Relaxed structures: TiTaNbMo6

Films of TiTaNbMo6 were cut with (010), (100) or (110) faces. Each has the bulk's composition, and bare surfaces. Indices refer to the conventional cell of the ordered crystal (Fmm2). The in-plane lattice was held at the bulk's, and all atoms relaxed.

The (010) surface of TiTaNbMo6 (Fmm2), 13.3 Å film, relaxed in r2SCAN:
18
Lattice="5.2789 -0.0089 0 -1.9765 4.1272 0 0 0 24.1495" pbc="T T F"
Mo 0.448 2.752 6.544
Mo 0.002 0.001 6.589
Mo 2.856 1.368 6.574
Nb 1.43 0.685 8.731
Ti -0.975 2.07 8.719
Ta 1.857 3.426 8.73
Mo 2.864 1.372 10.996
Mo 0.44 2.748 11.014
Mo 3.299 4.117 10.994
Mo 1.428 0.684 13.136
Mo 4.287 2.053 13.156
Mo 1.876 3.435 13.154
Ti 0.013 0.006 15.43
Ta 2.846 1.363 15.419
Nb 0.442 2.748 15.419
Mo 1.437 0.688 17.605
Mo -0.987 2.064 17.561
Mo 1.868 3.431 17.575

The (010) surface of TiTaNbMo6 (Fmm2), 13.3 Å film, relaxed in PBEsol:
18
Lattice="5.2394 -0.0026 0 -1.9569 4.0864 0 0 0 24.1495" pbc="T T F"
Mo 0.002 0.001 6.612
Mo 2.842 1.361 6.602
Mo 0.442 2.723 6.574
Nb 1.419 0.679 8.749
Ti -0.967 2.049 8.739
Ta 1.85 3.398 8.749
Mo 2.845 1.362 10.999
Mo 0.439 2.722 11.014
Mo 3.28 4.083 10.998
Mo 1.417 0.679 13.135
Mo 4.259 2.039 13.152
Mo 1.866 3.406 13.151
Ti 0.011 0.005 15.411
Ta 2.829 1.355 15.4
Nb 0.44 2.723 15.4
Mo -0.976 2.044 17.538
Mo 1.863 3.404 17.548
Mo 1.42 0.68 17.575

The (100) surface of TiTaNbMo6 (Fmm2), 9.1 Å film, relaxed in r2SCAN:
36
Lattice="8.1876 0.0089 0 -2.6678 7.7408 0 0 0 19.7901" pbc="T T F"
Ti 2.746 3.856 6.431
Nb 4.594 6.449 6.42
Ta 0.938 1.317 6.459
Mo 3.693 1.259 6.553
Mo 6.36 1.32 6.604
Mo 5.522 3.848 6.581
Mo -0.017 3.901 6.553
Mo -0.831 6.442 6.604
Mo 1.832 6.477 6.581
Mo 5.436 0.025 8.748
Nb 1.837 2.579 8.73
Mo 4.583 2.577 8.746
Mo -1.754 5.145 8.748
Mo 0.937 5.174 8.746
Ta 3.693 5.186 8.724
Ti 5.51 7.735 8.732
Mo 7.284 2.599 8.751
Mo 0.076 7.733 8.751
Mo 3.674 1.279 11.042
Mo 6.365 1.308 11.044
Mo 0.008 3.89 11.042
Mo 5.503 3.867 11.039
Mo -0.845 6.442 11.044
Mo 1.856 6.465 11.039
Ta 0.934 1.311 11.066
Ti 2.75 3.86 11.058
Nb 4.597 6.454 11.06
Mo 5.41 0.035 13.237
Mo 4.597 2.576 13.186
Mo 7.259 2.611 13.209
Mo -1.735 5.125 13.237
Mo 0.932 5.186 13.186
Mo 0.095 7.714 13.209
Ta 3.698 5.192 13.332
Nb 1.834 2.575 13.37
Ti 5.506 7.73 13.359

The (100) surface of TiTaNbMo6 (Fmm2), 9.1 Å film, relaxed in PBEsol:
36
Lattice="8.1396 0.0027 0 -2.6579 7.6934 0 0 0 19.7901" pbc="T T F"
Ta 0.929 1.305 6.485
Ti 2.729 3.832 6.458
Nb 4.564 6.407 6.454
Mo 3.667 1.249 6.588
Mo 6.324 1.305 6.631
Mo 5.484 3.825 6.611
Mo -0.019 3.874 6.588
Mo -0.834 6.403 6.631
Mo 1.822 6.433 6.611
Nb 1.826 2.564 8.741
Ta 3.664 5.144 8.737
Ti 5.473 7.684 8.743
Mo 5.408 0.018 8.759
Mo 4.552 2.557 8.758
Mo 7.241 2.575 8.763
Mo -1.751 5.117 8.759
Mo 0.928 5.138 8.758
Mo 0.067 7.685 8.763
Mo 3.648 1.272 11.031
Mo 6.327 1.292 11.032
Ti 2.732 3.836 11.047
Mo 5.465 3.839 11.027
Mo 0.009 3.863 11.031
Mo -0.847 6.402 11.032
Mo 1.842 6.42 11.027
Nb 4.567 6.412 11.049
Ta 0.923 1.296 11.053
Mo 5.38 0.029 13.202
Mo 4.565 2.558 13.159
Mo 7.221 2.587 13.179
Mo -1.732 5.094 13.202
Mo 0.925 5.15 13.159
Mo 0.085 7.67 13.179
Nb 1.823 2.559 13.336
Ta 3.67 5.153 13.305
Ti 5.47 7.68 13.332

The (110) surface of TiTaNbMo6 (Fmm2), 8.6 Å film, relaxed in r2SCAN:
36
Lattice="7.0456 0 0 0 9.5145 0 0 0 20.8838" pbc="T T F"
Mo 2.807 0.042 6.792
Mo 3.091 3.154 6.775
Mo 2.896 6.293 6.783
Ta 0.738 1.611 7.201
Ti 0.753 4.75 7.178
Nb 0.718 7.929 7.167
Mo 5.65 3.172 7.933
Mo 5.699 0.015 7.983
Mo 5.666 6.336 7.958
Mo 3.573 1.578 8.65
Mo 3.58 4.758 8.648
Mo 3.579 7.931 8.611
Nb 1.44 3.173 9.345
Ta 1.433 6.366 9.353
Ti 1.43 9.494 9.359
Mo 6.376 4.759 10.042
Mo 6.371 1.58 10.059
Mo 6.351 7.933 10.052
Mo 4.342 0.002 10.841
Mo 4.366 3.176 10.832
Mo 4.346 6.337 10.825
Ta 2.238 1.609 11.531
Ti 2.241 4.737 11.525
Nb 2.232 7.93 11.539
Mo 0.092 0 12.235
Mo 0.099 6.335 12.234
Mo 0.092 3.174 12.273
Mo 5.051 1.579 12.926
Mo 5.018 4.772 12.9
Mo 5.068 7.929 12.951
Nb 2.954 3.172 13.717
Ta 2.933 6.368 13.683
Ti 2.918 9.507 13.706
Mo 0.776 1.536 14.101
Mo 0.865 4.799 14.091
Mo 0.58 7.911 14.109

The (110) surface of TiTaNbMo6 (Fmm2), 8.6 Å film, relaxed in PBEsol:
36
Lattice="7.0047 0 0 0 9.4487 0 0 0 20.8838" pbc="T T F"
Mo 2.825 0.014 6.82
Mo 2.971 3.137 6.799
Mo 2.89 6.29 6.812
Ta 0.741 1.599 7.226
Ti 0.746 4.71 7.213
Nb 0.727 7.871 7.2
Mo 5.671 0.009 7.997
Mo 5.623 3.145 7.961
Mo 5.639 6.294 7.982
Mo 3.567 7.878 8.637
Mo 3.559 1.57 8.656
Mo 3.562 4.723 8.656
Nb 1.432 3.153 9.364
Ta 1.43 6.315 9.363
Ti 1.431 9.433 9.36
Mo 6.337 4.726 10.046
Mo 6.337 1.569 10.059
Mo 6.323 7.879 10.06
Mo 4.318 0.002 10.837
Mo 4.332 3.154 10.824
Mo 4.317 6.293 10.825
Ta 2.22 1.59 11.521
Ti 2.22 4.709 11.523
Nb 2.218 7.878 11.52
Mo 0.083 3.154 12.247
Mo 0.091 6.295 12.228
Mo 0.088 9.447 12.228
Mo 5.015 1.57 12.902
Mo 4.983 4.733 12.886
Mo 5.032 7.87 12.923
Nb 2.923 3.146 13.684
Ta 2.909 6.323 13.658
Ti 2.904 9.435 13.671
Mo 0.761 1.565 14.071
Mo 0.825 4.739 14.064
Mo 0.679 7.861 14.085
